WMo7Ir5Pt3 (Pm)

The starting structure is that of MoIr (Pmma), with 3/8 of the Ir replaced by Pt and 1/8 of the Mo replaced by W in one ordered arrangement.

PBEsol: plane-wave DFT (VASP), gave the structure
MACE-MPA-0: machine-learned potential, relaxed for itself

Computing times, on virtual CPUs of a shared server
Method | k-points | One run
PBEsol (VASP) | 5×11×3 | 2.7 min on 8 CPUs
r2SCAN+rVV10 (VASP) | 5×11×3 | 3.9 min on 16 CPUs
MACE-MPA-0 | n/a | under 1 s on 1 CPU
One run is the wall time to compute the 16-atom cell from scratch, at fixed geometry with those k-points, plus any analysis of its bands, orbitals and charges, which differs between methods.

The density of states is a broadened average over interpolated bands, and can be 20% or more from the value at the Fermi level itself. The k-mesh alone can make changes of about 3% in the density of states, so its trend here is hardly resolved.

Formation energy (eV/atom): PBEsol gives −0.371, MACE-MPA-0 gives −0.336
Volume per atom (Å³): PBEsol gives 14.68, MACE-MPA-0 gives 15.01
Bulk modulus (GPa): MACE-MPA-0 gives 323
Density of states within 0.4 eV of E_F (states/eV per atom): PBEsol gives 0.59

It has no band gap in PBEsol.

At 0 K, MACE-MPA-0 finds no imaginary vibration in a supercell of 64 atoms.

The crystal is monoclinic (Pm). Its primitive cell in extended XYZ format, in Å:
16
Lattice="-0.5775 0 -6.5412 0 2.7358 0 13.1245 0 0.0003" pbc="T T T"
Mo 3.14 0 -4.688
Mo 2.843 0 -1.862
Mo 6.707 0 -1.33
Mo 5.852 0 -5.212
Mo 9.722 0 -4.661
Mo 9.434 0 -1.881
Mo 12.378 0 -5.169
W 0.12 0 -1.353
Ir 1.338 1.368 -6.292
Ir 4.641 1.368 -0.264
Ir 7.907 1.368 -6.286
Ir 11.201 1.368 -0.245
Ir 11.469 1.368 -3.011
Pt 4.917 1.368 -3.015
Pt 7.635 1.368 -3.524
Pt 1.072 1.368 -3.534